Relaxed structures: HgSnCl6

In HgSnCl6, every Sn atom was replaced by Ge or Pb. Each began in the structure of HgSnCl6, and the atoms and the lattice relaxed within its symmetry.

HgSnCl6 (R-3), relaxed in r2SCAN+D3(BJ) (VASP):
{"group": "R-3", "cell": {"a": 6.286, "c": 17.408}, "sites": [["Cl", "18f", 0.0039, 0.356, 0.0866], ["Hg", "3a", 0, 0, 0], ["Sn", "3b", 0, 0, 0.5]]}

HgSnCl6 (R-3), relaxed in optB88-vdW (CP2K):
{"group": "R-3", "cell": {"a": 6.351, "c": 17.571}, "sites": [["Cl", "18f", 0.0057, 0.3611, 0.9139], ["Hg", "3a", 0, 0, 0], ["Sn", "3b", 0, 0, 0.5]]}

HgGeCl6 (R-3), unstable to distortion according to a learned potential, relaxed in PBEsol (our DFT code):
{"group": "R-3", "cell": {"a": 6.183, "c": 16.867}, "sites": [["Cl", "18f", 0.0163, 0.7004, 0.422], ["Ge", "3b", 0, 0, 0.5], ["Hg", "3a", 0, 0, 0]]}

HgGeCl6 (R-3), unstable to distortion according to a learned potential, relaxed in r2SCAN+D3(BJ) (VASP):
{"group": "R-3", "cell": {"a": 6.149, "c": 16.946}, "sites": [["Cl", "18f", 0.0143, 0.3698, 0.0892], ["Ge", "3b", 0, 0, 0.5], ["Hg", "3a", 0, 0, 0]]}

HgGeCl6 (R-3), unstable to distortion according to a learned potential, relaxed in optB88-vdW (CP2K):
{"group": "R-3", "cell": {"a": 6.208, "c": 17.141}, "sites": [["Cl", "18f", 0.0062, 0.37, 0.0888], ["Ge", "3b", 0, 0, 0.5], ["Hg", "3a", 0, 0, 0]]}

HgPbCl6 (R-3), relaxed in PBEsol (our DFT code):
{"group": "R-3", "cell": {"a": 6.41, "c": 17.685}, "sites": [["Cl", "18f", 0.0002, 0.6578, 0.9161], ["Hg", "3a", 0, 0, 0], ["Pb", "3b", 0, 0, 0.5]]}

HgPbCl6 (R-3), relaxed in r2SCAN+D3(BJ) (VASP):
{"group": "R-3", "cell": {"a": 6.367, "c": 17.763}, "sites": [["Cl", "18f", 0.0052, 0.6552, 0.9155], ["Hg", "3a", 0, 0, 0], ["Pb", "3b", 0, 0, 0.5]]}

HgPbCl6 (R-3), relaxed in optB88-vdW (CP2K):
{"group": "R-3", "cell": {"a": 6.426, "c": 17.922}, "sites": [["Cl", "18f", 0.0102, 0.3176, 0.2493], ["Hg", "3a", 0, 0, 0], ["Pb", "3b", 0, 0, 0.5]]}

HgPbCl6 (R-3), held on the lattice of HgSnCl6, relaxed in r2SCAN (our DFT code):
{"group": "R-3", "cell": {"a": 6.362, "c": 17.504}, "sites": [["Cl", "18f", 0.0065, 0.6552, 0.9158], ["Hg", "3a", 0, 0, 0], ["Pb", "3b", 0, 0, 0.5]]}

HgPbCl6 (R-3), held on the lattice of HgSnCl6, relaxed in PBEsol (our DFT code):
{"group": "R-3", "cell": {"a": 6.325, "c": 17.344}, "sites": [["Cl", "18f", 0.0094, 0.3236, 0.2496], ["Hg", "3a", 0, 0, 0], ["Pb", "3b", 0, 0, 0.5]]}

HgPbCl6 (R-3), held on the lattice of HgSnCl6, relaxed in r2SCAN+D3(BJ) (VASP):
{"group": "R-3", "cell": {"a": 6.286, "c": 17.408}, "sites": [["Cl", "18f", 0.0116, 0.6911, 0.2491], ["Hg", "3a", 0, 0, 0], ["Pb", "3b", 0, 0, 0.5]]}

HgPbCl6 (R-3), held on the lattice of HgSnCl6, relaxed in optB88-vdW (CP2K):
{"group": "R-3", "cell": {"a": 6.351, "c": 17.571}, "sites": [["Cl", "18f", 0.0102, 0.6989, 0.2495], ["Hg", "3a", 0, 0, 0], ["Pb", "3b", 0, 0, 0.5]]}
